Computed properties of Sn3ZnSe4 (R-3m)

This crystal was modelled from Sn3ZnTe4 (R-3m; itself made from Pb3CdSe4 by substitution) by replacing Te by Se.

Our DFT code relaxed the cell in r2SCAN, with our DFT code's soft PAW datasets, plane waves to 500 eV, Gaussian smearing of 0.1 eV. A copy was also relaxed with PBEsol (our DFT code) and the machine-learned potential PET-MAD-S 1.6.

Computing times, on virtual CPUs of a shared AMD EPYC server
Method | k-points | One run
r2SCAN (our DFT code) | 12×12×12 | 2.7 min on 2 CPUs
r2SCAN (VASP) | 12×12×12 | not given
PBEsol (our DFT code) | 12×12×12 | 3.1 min on 1 CPU
mBEEF (VASP) | 12×12×12 | not given
r2SCAN+SOC (our DFT code) | 12×12×12 | 4.8 min on 8 CPUs
HSE06 (our DFT code) | 10×10×10 | 2.9 min on 16 CPUs
PET-MAD-S 1.6 | n/a | 1 s on 1 CPU
One run is the wall time to compute the 8-atom cell from scratch, at fixed geometry with those k-points, plus any analysis of its bands, orbitals and charges, which differs between methods.

A machine-learned potential finds that this structure, once disturbed, distorts and gains at least 59 meV per atom. The density of states is a broadened average over interpolated bands, and can be 20% or more from the value at the Fermi level itself.

The crystal is trigonal (R-3m). Its primitive cell in JSON:
{"lattice_angstrom": [[2.0683, 3.5825, 0.0], [-2.0683, 3.5825, 0.0], [0.0, -2.3883, 13.5272]], "species": ["Zn", "Sn", "Sn", "Sn", "Se", "Se", "Se", "Se"], "fractional": [[0.0, 0.0, 0.0], [0.7455, 0.7455, 0.2364], [0.5, 0.5, 0.5], [0.2545, 0.2545, 0.7636], [0.8774, 0.8774, 0.6321], [0.6325, 0.6325, 0.8975], [0.3675, 0.3675, 0.1025], [0.1226, 0.1226, 0.3679]]}

At 0 K, PET-MAD-S 1.6 finds it unstable, with imaginary vibration at the zone centre (down to 61i cm⁻¹).

Formation energy (eV/atom): r2SCAN gives −0.406, PBEsol gives −0.410, PET-MAD-S 1.6 gives −0.423
Volume per atom (Å³): r2SCAN gives 25.06, PBEsol gives 24.23, PET-MAD-S 1.6 gives 24.98
Density of states at E_F (states/eV per atom): r2SCAN gives 0.07, PBEsol gives 0.10

It has no band gap in r2SCAN. It has none in HSE06 either.